Relaxed structures: Ba5Sr3Ca2Zn2

The Ba and Sr atoms of Ba5Sr3Ca2Zn2 were arranged in different patterns on the sites that they share. All patterns used one cell of 12 atoms with 8 of these sites, and the atoms and the lattice relaxed.

Ba5Sr3Ca2Zn2 (I4mm), I4mm order with 53% unlike pairs, relaxed in PBEsol:
{"group": "I4mm", "cell": {"a": 5.708, "c": 32.67}, "sites": [["Ba", "2a", 0, 0, 0.0915], ["Ba", "2a", 0, 0, 0.4088], ["Ba", "2a", 0, 0, 0.9075], ["Ba", "4b", 0, 0.5, 0.1948], ["Ca", "4b", 0, 0.5, 0.0009], ["Sr", "2a", 0, 0, 0.5907], ["Sr", "4b", 0, 0.5, 0.3073], ["Zn", "2a", 0, 0, 0.2534], ["Zn", "2a", 0, 0, 0.7542]]}

Ba5Sr3Ca2Zn2 (I4mm), I4mm order with 47% unlike pairs, relaxed in r2SCAN:
{"group": "I4mm", "cell": {"a": 5.913, "c": 33.322}, "sites": [["Ba", "2a", 0, 0, 0.0894], ["Ba", "4b", 0, 0.5, 0.1953], ["Ba", "4b", 0, 0.5, 0.309], ["Ca", "4b", 0, 0.5, 0.4987], ["Sr", "2a", 0, 0, 0.4125], ["Sr", "2a", 0, 0, 0.5875], ["Sr", "2a", 0, 0, 0.9124], ["Zn", "2a", 0, 0, 0.2514], ["Zn", "2a", 0, 0, 0.7528]]}

Ba5Sr3Ca2Zn2 (I4mm), I4mm order with 47% unlike pairs, relaxed in PBEsol:
{"group": "I4mm", "cell": {"a": 5.775, "c": 32.074}, "sites": [["Ba", "2a", 0, 0, 0.0896], ["Ba", "4b", 0, 0.5, 0.1939], ["Ba", "4b", 0, 0.5, 0.3097], ["Ca", "4b", 0, 0.5, 0.4992], ["Sr", "2a", 0, 0, 0.4118], ["Sr", "2a", 0, 0, 0.589], ["Sr", "2a", 0, 0, 0.912], ["Zn", "2a", 0, 0, 0.2518], ["Zn", "2a", 0, 0, 0.7521]]}

Ba5Sr3Ca2Zn2 (I4mm), I4mm order with 29% unlike pairs, relaxed in r2SCAN:
{"group": "I4mm", "cell": {"a": 5.832, "c": 34.087}, "sites": [["Ba", "2a", 0, 0, 0.0884], ["Ba", "2a", 0, 0, 0.4072], ["Ba", "2a", 0, 0, 0.5899], ["Ba", "4b", 0, 0.5, 0.1983], ["Ca", "4b", 0, 0.5, 0.4968], ["Sr", "2a", 0, 0, 0.9069], ["Sr", "4b", 0, 0.5, 0.3082], ["Zn", "2a", 0, 0, 0.2571], ["Zn", "2a", 0, 0, 0.7562]]}

Ba5Sr3Ca2Zn2 (I4mm), I4mm order with 29% unlike pairs, relaxed in PBEsol:
{"group": "I4mm", "cell": {"a": 5.709, "c": 32.64}, "sites": [["Ba", "2a", 0, 0, 0.0902], ["Ba", "2a", 0, 0, 0.4077], ["Ba", "2a", 0, 0, 0.5909], ["Ba", "4b", 0, 0.5, 0.196], ["Ca", "4b", 0, 0.5, 0.4981], ["Sr", "2a", 0, 0, 0.9073], ["Sr", "4b", 0, 0.5, 0.3087], ["Zn", "2a", 0, 0, 0.2555], ["Zn", "2a", 0, 0, 0.7549]]}
